Relaxed structures: YScAlN3

In YScAlN3, every Al atom was replaced by B, Ga or In. Each began in the structure of YScAlN3, and the atoms and the lattice relaxed within its symmetry.

YScAlN3 (C2/m), unstable to distortion according to a learned potential, relaxed in r2SCAN (VASP):
{"group": "C2/m", "cell": {"a": 10.642, "b": 3.251, "c": 8.867, "beta": 114.09}, "sites": [["Al", "4i", 0.1694, 0.5, 0.0784], ["N", "2a", 0, 0, 0], ["N", "2c", 0, 0, 0.5], ["N", "4i", 0.1564, 0.5, 0.305], ["N", "4i", 0.1759, 0.5, 0.8585], ["Sc", "4i", 0.0035, 0, 0.7705], ["Y", "4i", 0.1691, 0.5, 0.5947]]}

YScBN3 (C2/m), unstable to distortion according to a learned potential, relaxed in PBE (VASP):
{"group": "C2/m", "cell": {"a": 11.77, "b": 3.331, "c": 8.822, "beta": 129.92}, "sites": [["B", "4i", 0.1063, 0.5, 0.1317], ["N", "2a", 0, 0, 0], ["N", "2c", 0, 0, 0.5], ["N", "4i", 0.1157, 0.5, 0.3034], ["N", "4i", 0.2129, 0.5, 0.1015], ["Sc", "4i", 0.0816, 0, 0.8474], ["Y", "4i", 0.1812, 0.5, 0.6067]]}

YScGaN3 (C2/m), unstable to distortion according to a learned potential, relaxed in PBE (VASP):
{"group": "C2/m", "cell": {"a": 10.95, "b": 3.337, "c": 8.858, "beta": 114.66}, "sites": [["Ga", "4i", 0.1629, 0.5, 0.0778], ["N", "2a", 0, 0, 0], ["N", "2c", 0, 0, 0.5], ["N", "4i", 0.1596, 0.5, 0.3137], ["N", "4i", 0.1627, 0.5, 0.851], ["Sc", "4i", 0.0028, 0, 0.7671], ["Y", "4i", 0.1682, 0.5, 0.5953]]}

YScInN3 (C2/m), relaxed in r2SCAN (VASP):
{"group": "C2/m", "cell": {"a": 11.08, "b": 3.34, "c": 9.323, "beta": 115.55}, "sites": [["In", "4i", 0.1661, 0.5, 0.0824], ["N", "2a", 0, 0, 0], ["N", "2c", 0, 0, 0.5], ["N", "4i", 0.1568, 0.5, 0.3266], ["N", "4i", 0.1598, 0.5, 0.8359], ["Sc", "4i", 0.0014, 0, 0.76], ["Y", "4i", 0.1667, 0.5, 0.5877]]}

YScInN3 (C2/m), relaxed in PBE (VASP):
{"group": "C2/m", "cell": {"a": 11.136, "b": 3.355, "c": 9.364, "beta": 115.61}, "sites": [["In", "4i", 0.1663, 0.5, 0.0827], ["N", "2a", 0, 0, 0], ["N", "2c", 0, 0, 0.5], ["N", "4i", 0.1572, 0.5, 0.328], ["N", "4i", 0.1583, 0.5, 0.8344], ["Sc", "4i", 0.001, 0, 0.7594], ["Y", "4i", 0.1665, 0.5, 0.5875]]}

YScGaN3 (C2/m), held on the lattice of YScAlN3, relaxed in r2SCAN (VASP):
{"group": "C2/m", "cell": {"a": 10.641, "b": 3.251, "c": 8.867, "beta": 114.09}, "sites": [["Ga", "4i", 0.1665, 0.5, 0.0793], ["N", "2a", 0, 0, 0], ["N", "2c", 0, 0, 0.5], ["N", "4i", 0.1558, 0.5, 0.3127], ["N", "4i", 0.1703, 0.5, 0.8531], ["Sc", "4i", 0.004, 0, 0.7689], ["Y", "4i", 0.1689, 0.5, 0.5941]]}

YScGaN3 (C2/m), held on the lattice of YScAlN3, relaxed in PBE (VASP):
{"group": "C2/m", "cell": {"a": 10.696, "b": 3.265, "c": 8.894, "beta": 114.2}, "sites": [["Ga", "4i", 0.166, 0.5, 0.0793], ["N", "2a", 0, 0, 0], ["N", "2c", 0, 0, 0.5], ["N", "4i", 0.1561, 0.5, 0.3145], ["N", "4i", 0.1687, 0.5, 0.8518], ["Sc", "4i", 0.0035, 0, 0.768], ["Y", "4i", 0.1688, 0.5, 0.594]]}
